Relaxed structures: NaBiTe2

The crystal structure of NaBiTe2 was changed from P4/mmm to I41/amd, Fdd2 or R-3m. The composition was held, and the atoms and the lattice relaxed within each structure's symmetry.

NaBiTe2 (I41/amd), unstable to distortion according to a learned potential, relaxed in PBEsol (VASP):
{"group": "I4_1/amd", "origin": 2, "cell": {"a": 6.253, "c": 12.909}, "sites": [["Bi", "4b", 0, 0.25, 0.375], ["Na", "4a", 0, 0.25, 0.875], ["Te", "8e", 0, 0.25, 0.1345]]}

NaBiTe2 (Fdd2), relaxed in PBEsol (VASP):
{"group": "Fdd2", "cell": {"a": 8.825, "b": 12.903, "c": 8.932}, "sites": [["Bi", "8a", 0, 0, 0.7333], ["Na", "8a", 0, 0, 0.2576], ["Te", "16b", 0.0012, 0.2577, 0.2581]]}

NaBiTe2 (R-3m), relaxed in r2SCAN (VASP):
{"group": "R-3m", "cell": {"a": 4.482, "c": 22.737}, "sites": [["Bi", "3a", 0, 0, 0], ["Na", "3b", 0, 0, 0.5], ["Te", "6c", 0, 0, 0.2538]]}
